Relaxed structures: CaLaPt4Sn2

One point defect at a time was put into CaLaPt4Sn2: La vacancy; Ca-on-La antisite; Ca interstitial. The perfect cell has 32 atoms. Its lattice was held, and the atoms relaxed.

CaLaPt4Sn2 (P-6m2), relaxed in r2SCAN:
{"group": "P-6m2", "cell": {"a": 4.571, "c": 9.393}, "sites": [["Ca", "1a", 0, 0, 0], ["La", "1d", "1/3", "2/3", 0.5], ["Pt", "2g", 0, 0, 0.3252], ["Pt", "2h", "1/3", "2/3", 0.1648], ["Sn", "2i", "2/3", "1/3", 0.2367]]}

CaLaPt4Sn2 (P-6m2), relaxed in PBEsol:
{"group": "P-6m2", "cell": {"a": 4.556, "c": 9.192}, "sites": [["Ca", "1a", 0, 0, 0], ["La", "1d", "1/3", "2/3", 0.5], ["Pt", "2g", 0, 0, 0.3302], ["Pt", "2h", "1/3", "2/3", 0.1629], ["Sn", "2i", "2/3", "1/3", 0.2373]]}

A neutral La vacancy in CaLaPt4Sn2 (P-6m2), 32-atom cell, relaxed in r2SCAN:
{"group": "P-6m2", "cell": {"a": 9.142, "c": 9.393}, "sites": [["Ca", "1c", "1/3", "2/3", 0], ["Ca", "3j", 0.2982, 0.1491, 0], ["La", "3k", 0.5095, 0.019, 0.5], ["Pt", "2g", 0, 0, 0.2338], ["Pt", "2h", "1/3", "2/3", 0.3412], ["Pt", "6n", 0.0027, 0.5014, 0.1561], ["Pt", "6n", 0.3423, 0.1712, 0.311], ["Sn", "2i", "2/3", "1/3", 0.2221], ["Sn", "6n", 0.1705, 0.3411, 0.2509]]}

A neutral La vacancy in CaLaPt4Sn2 (P-6m2), 32-atom cell, relaxed in PBEsol:
{"group": "P-6m2", "cell": {"a": 9.112, "c": 9.192}, "sites": [["Ca", "1c", "1/3", "2/3", 0], ["Ca", "3j", 0.2969, 0.1484, 0], ["La", "3k", 0.5095, 0.0189, 0.5], ["Pt", "2g", 0, 0, 0.2382], ["Pt", "2h", "1/3", "2/3", 0.3407], ["Pt", "6n", 0.0018, 0.5009, 0.1568], ["Pt", "6n", 0.3413, 0.1706, 0.3198], ["Sn", "2i", "2/3", "1/3", 0.2205], ["Sn", "6n", 0.1704, 0.3407, 0.253]]}

A neutral Ca-on-La antisite in CaLaPt4Sn2 (P-6m2), 32-atom cell, relaxed in r2SCAN:
{"group": "P-6m2", "cell": {"a": 9.142, "c": 9.393}, "sites": [["Ca", "1a", 0, 0, 0], ["Ca", "1f", "2/3", "1/3", 0.5], ["Ca", "3j", 0.5, 0, 0], ["La", "3k", 0.1659, 0.3318, 0.5], ["Pt", "2g", 0, 0, 0.3152], ["Pt", "2i", "2/3", "1/3", 0.1645], ["Pt", "6n", 0.1669, 0.3337, 0.1676], ["Pt", "6n", 0.5, 0.0001, 0.3279], ["Sn", "2h", "1/3", "2/3", 0.2363], ["Sn", "6n", 0.337, 0.1685, 0.2409]]}

A neutral Ca-on-La antisite in CaLaPt4Sn2 (P-6m2), 32-atom cell, relaxed in PBEsol:
{"group": "P-6m2", "cell": {"a": 9.112, "c": 9.192}, "sites": [["Ca", "1a", 0, 0, 0], ["Ca", "1f", "2/3", "1/3", 0.5], ["Ca", "3j", 0.5008, 0.0016, 0], ["La", "3k", 0.167, 0.334, 0.5], ["Pt", "2g", 0, 0, 0.3251], ["Pt", "2i", "2/3", "1/3", 0.1631], ["Pt", "6n", 0.1666, 0.3332, 0.1639], ["Pt", "6n", 0.5, 0.0001, 0.3314], ["Sn", "2h", "1/3", "2/3", 0.2355], ["Sn", "6n", 0.3358, 0.1679, 0.2417]]}

A neutral Ca interstitial in CaLaPt4Sn2 (P-6m2), 32-atom cell, relaxed in r2SCAN:
{"group": "P-6m2", "cell": {"a": 9.142, "c": 9.393}, "sites": [["Ca", "1b", 0, 0, 0.5], ["Ca", "1e", "2/3", "1/3", 0], ["Ca", "3j", 0.1736, 0.3471, 0], ["La", "1d", "1/3", "2/3", 0.5], ["La", "3k", 0.3773, 0.1887, 0.5], ["Pt", "2h", "1/3", "2/3", 0.164], ["Pt", "2i", "2/3", "1/3", 0.2951], ["Pt", "6n", 0.1631, 0.3261, 0.3415], ["Pt", "6n", 0.3312, 0.1656, 0.178], ["Sn", "2g", 0, 0, 0.1698], ["Sn", "6n", 0.0082, 0.5041, 0.2352]]}

A neutral Ca interstitial in CaLaPt4Sn2 (P-6m2), 32-atom cell, relaxed in PBEsol:
{"group": "P-6m2", "cell": {"a": 9.112, "c": 9.192}, "sites": [["Ca", "1b", 0, 0, 0.5], ["Ca", "1e", "2/3", "1/3", 0], ["Ca", "3j", 0.1736, 0.3472, 0], ["La", "1d", "1/3", "2/3", 0.5], ["La", "3k", 0.3738, 0.1869, 0.5], ["Pt", "2h", "1/3", "2/3", 0.1631], ["Pt", "2i", "2/3", "1/3", 0.2994], ["Pt", "6n", 0.1628, 0.3256, 0.3403], ["Pt", "6n", 0.3322, 0.1661, 0.1717], ["Sn", "2g", 0, 0, 0.1706], ["Sn", "6n", 0.0075, 0.5037, 0.2353]]}
